Relaxed structures: Al5P3As2

The outermost plane of As on both faces of a (100) film of Al5P3As2 was replaced by N or Sb. The film has 40 atoms in its cell. They relaxed, at the in-plane lattice that an earlier step gave it.

A (100) film of Al5P3As2, about 8 Å thick ({110} on the underlying cubic axes), relaxed in PBE (VASP):
40
Lattice="5.5919 0 0 0 19.7774 0 0 0 18.9361" pbc="T T F"
As 1.388 7.871 6.179
As 1.388 11.907 6.179
P 1.381 0 6.364
P 1.399 3.938 6.363
P 1.399 15.839 6.363
Al 2.477 1.964 7.003
Al 2.541 5.874 7.003
Al 2.525 9.889 6.972
Al 2.541 13.904 7.003
Al 2.477 17.813 7.003
Al 0.094 7.907 8.298
Al 0.094 11.871 8.298
Al 0.206 0 8.42
Al 0.18 4.008 8.391
Al 0.18 15.77 8.391
P 4.335 5.93 8.52
P 4.331 9.889 8.479
P 4.335 13.847 8.52
As 4.333 1.994 8.569
As 4.333 17.783 8.569
P 1.539 3.959 10.417
As 1.537 7.895 10.367
As 1.537 11.883 10.367
P 1.539 15.819 10.417
P 1.536 0 10.457
Al 2.976 5.881 10.545
Al 3.002 9.889 10.516
Al 2.976 13.896 10.545
Al 2.89 1.982 10.638
Al 2.89 17.796 10.638
Al 5.337 4.015 11.933
Al 5.273 7.925 11.933
Al 5.273 11.853 11.933
Al 5.337 15.762 11.933
Al 5.321 0 11.964
P 4.195 5.95 12.573
P 4.177 9.889 12.572
P 4.195 13.827 12.573
As 4.184 2.018 12.757
As 4.184 17.759 12.757

A (100) film of Al5P3As2, about 8 Å thick ({110} on the underlying cubic axes), with N for the outermost As, relaxed in PBE (VASP):
40
Lattice="5.5919 0 0 0 19.7774 0 0 0 19.5833" pbc="T T F"
P 1.431 0 6.431
P 1.424 4.371 6.682
P 1.424 15.407 6.682
Al 2.419 2.156 7.055
Al 2.419 17.622 7.055
Al 2.392 6.444 7.585
Al 2.392 13.333 7.585
N 1.614 8.142 7.689
N 1.614 11.635 7.689
Al 2.288 9.889 7.82
Al 0.22 0 8.439
As 4.346 2.031 8.523
As 4.346 17.746 8.523
Al 0.134 4.104 8.626
Al 0.134 15.673 8.626
P 4.322 6.062 8.913
Al 0.187 7.986 8.914
Al 0.187 11.792 8.914
P 4.322 13.715 8.913
P 4.327 9.889 9.031
P 1.531 0 10.552
Al 2.983 1.903 10.669
P 1.526 3.826 10.671
P 1.526 15.951 10.671
Al 2.983 17.875 10.669
Al 2.93 5.785 10.958
Al 2.93 13.993 10.958
As 1.55 7.857 11.061
Al 3.016 9.889 11.144
As 1.55 11.92 11.061
Al 5.084 0 11.763
N 4.41 1.747 11.895
N 4.41 18.031 11.895
Al 5.188 3.445 11.998
Al 5.188 16.333 11.998
Al 5.215 7.733 12.528
Al 5.215 12.045 12.528
P 4.22 5.518 12.901
P 4.22 14.259 12.901
P 4.227 9.889 13.152

A (100) film of Al5P3As2, about 8 Å thick ({110} on the underlying cubic axes), with Sb for the outermost As, relaxed in PBE (VASP):
40
Lattice="5.5919 0 0 0 19.7774 0 0 0 19.5833" pbc="T T F"
Sb 1.365 7.761 6.092
Sb 1.365 12.016 6.092
P 1.378 3.809 6.737
P 1.378 15.969 6.737
P 1.351 0 6.842
Al 2.615 9.889 7.044
Al 2.58 5.722 7.25
Al 2.58 14.055 7.25
Al 2.482 1.914 7.485
Al 2.482 17.863 7.485
Al 0.07 7.886 8.469
Al 0.07 11.891 8.469
P 4.331 9.889 8.653
Al 0.185 3.984 8.771
P 4.336 5.903 8.797
P 4.336 13.875 8.797
Al 0.185 15.794 8.771
Al 0.195 0 8.908
As 4.327 1.992 9.063
As 4.327 17.786 9.063
As 1.531 7.897 10.52
As 1.531 11.881 10.52
Al 2.991 9.889 10.675
P 1.54 3.986 10.786
Al 2.981 5.905 10.813
Al 2.981 13.872 10.813
P 1.54 15.791 10.786
P 1.535 0 10.93
Al 2.866 2.003 11.114
Al 2.866 17.775 11.114
Al 5.278 7.974 12.098
Al 5.278 11.803 12.098
Al 5.376 4.167 12.333
Al 5.376 15.611 12.333
Al 5.411 0 12.539
P 4.146 9.889 12.741
P 4.174 6.08 12.846
P 4.174 13.697 12.846
Sb 4.161 2.127 13.491
Sb 4.161 17.65 13.491
